Eu2Re15Ge2 (R-3m)

The starting structure is that of Nd2Fe15Al2 (R-3m), with Nd replaced by Eu, Fe replaced by Re, and Al replaced by Ge.

VASP relaxed the atoms and the lattice in PBE+U, with PBE PAW potentials (Ge_d, Eu, Re), a 520 eV cutoff, Gaussian smearing of 0.1 eV, U = 6 eV on Eu f and 4×4×4 k-points along the computed cell's own vectors. The spins are collinear and spin–orbit coupling is left out, so no moment has an orbital part. An atom's moment is the part within a sphere round it, so the atoms' moments needn't add up to the cell's. In a test, a search of spin orders like the one below ended with antiparallel spins for three in four known antiferromagnets, and with parallel ones for seven in eight ferromagnets.

Computing times, on virtual CPUs of a shared Intel Xeon server
Method | k-points | Work | Runs | Total CPU time
PBE+U (VASP) | 4×4×4 | 1 cell of 19 atoms, relaxed | 4 | 13 h
A total includes any relaxation, mostly from another method's geometry, and further runs for band edges, spin states, other properties or references, whose cells and meshes can differ.

The PBE+U formation energy is against the pure elements, each relaxed by the same method, and has no fitted corrections. In a test on known compounds, such values lay typically 0.05 eV per atom from measured enthalpies, and over 0.18 in one case of ten.

The crystal is trigonal (R-3m). Its 19-atom cell in extended XYZ format, in Å:
19
Lattice="4.5821 2.6455 4.501 -4.5821 2.6455 4.501 0 -5.291 4.501" pbc="T T T"
Ge 0 0 11.91
Ge 0 0 1.593
Eu 0 0 8.785
Eu 0 0 4.718
Re -2.291 1.323 2.251
Re 0 -2.646 2.251
Re 2.291 1.323 2.251
Re 1.308 -3.026 4.501
Re 1.967 2.646 4.501
Re -3.274 0.38 4.501
Re -1.967 2.646 4.501
Re -1.308 -3.026 4.501
Re 3.274 0.38 4.501
Re -2.26 1.305 6.944
Re 0 -2.61 6.944
Re 2.26 1.305 6.944
Re 2.26 -1.305 6.559
Re 0 2.61 6.559
Re -2.26 -1.305 6.559

Spin moments in μB, in the same order of atoms:
PBE+U: 0.00 0.00 6.61 6.61 −0.02 −0.02 −0.02 0.02 0.02 0.02 0.02 0.02 0.02 0.01 0.01 0.01 0.01 0.01 0.01

Net spin moment of the 19-atom cell: PBE+U gives 14.11 μB
Formation energy: PBE+U gives 0.280 eV/atom
Volume: PBE+U gives 17.23 Å³ per atom

In PBE+U the state given has parallel spins, and no gap or one of under 0.1 eV. Its spins started with sizes of 7 μB on Eu. The crystal was first relaxed from a start with parallel spins, and one other pattern of signs was then tried at that geometry. The first state is the one given. The other had antiparallel spins that cancel, and lay 2 meV per atom of Eu above it. So small a difference leaves the true order open. The relaxation kept the symmetry of the atoms and their starting spins. Any distortions of under 0.02 Å were then averaged out.

As the formation energy is positive, the crystal is unstable against its elements in this method.